Relaxed structures: NaLiTaNbO6

A uniaxial stress strained NaLiTaNbO6 along [001]. Positive strain is tensile. Indices refer to the conventional cell of the ordered crystal (C2). The atoms and the rest of the lattice relaxed, so that the only stress is the imposed one.

NaLiTaNbO6 (C2), -0.5% uniaxial strain along [001], relaxed in PBE (VASP):
{"group": "C2", "cell": {"a": 5.178, "b": 9.749, "c": 5.346, "beta": 99.35}, "sites": [["Li", "2b", 0, 0.3082, 0.5], ["Na", "2b", 0, 0.6242, 0.5], ["Nb", "2a", 0, 0.8505, 0], ["O", "4c", 0.1759, 0.0077, 0.1928], ["O", "4c", 0.2449, 0.2196, 0.7727], ["O", "4c", 0.2498, 0.2978, 0.2225], ["Ta", "2a", 0, 0.167, 0]]}

NaLiTaNbO6 (C2), -1% uniaxial strain along [001], relaxed in PBE (VASP):
{"group": "C2", "cell": {"a": 5.178, "b": 9.755, "c": 5.32, "beta": 99.26}, "sites": [["Li", "2b", 0, 0.3089, 0.5], ["Na", "2b", 0, 0.6235, 0.5], ["Nb", "2a", 0, 0.8506, 0], ["O", "4c", 0.176, 0.0076, 0.1934], ["O", "4c", 0.2454, 0.2195, 0.7721], ["O", "4c", 0.2492, 0.2979, 0.2233], ["Ta", "2a", 0, 0.1669, 0]]}

NaLiTaNbO6 (C2), -1.5% uniaxial strain along [001], relaxed in PBE (VASP):
{"group": "C2", "cell": {"a": 5.178, "b": 9.761, "c": 5.293, "beta": 99.18}, "sites": [["Li", "2b", 0, 0.3096, 0.5], ["Na", "2b", 0, 0.6228, 0.5], ["Nb", "2a", 0, 0.8506, 0], ["O", "4c", 0.1761, 0.0076, 0.1939], ["O", "4c", 0.2459, 0.2195, 0.7715], ["O", "4c", 0.2486, 0.298, 0.2241], ["Ta", "2a", 0, 0.1668, 0]]}

NaLiTaNbO6 (C2), -1.5% uniaxial strain along [001], other dimensions held, relaxed in PBE (VASP):
{"group": "C2", "cell": {"a": 5.177, "b": 9.743, "c": 5.293, "beta": 99.31}, "sites": [["Li", "2b", 0, 0.3099, 0.5], ["Na", "2b", 0, 0.6229, 0.5], ["Nb", "2a", 0, 0.8504, 0], ["O", "4c", 0.1765, 0.0075, 0.1943], ["O", "4c", 0.2459, 0.2191, 0.7715], ["O", "4c", 0.2486, 0.2983, 0.2242], ["Ta", "2a", 0, 0.1668, 0]]}
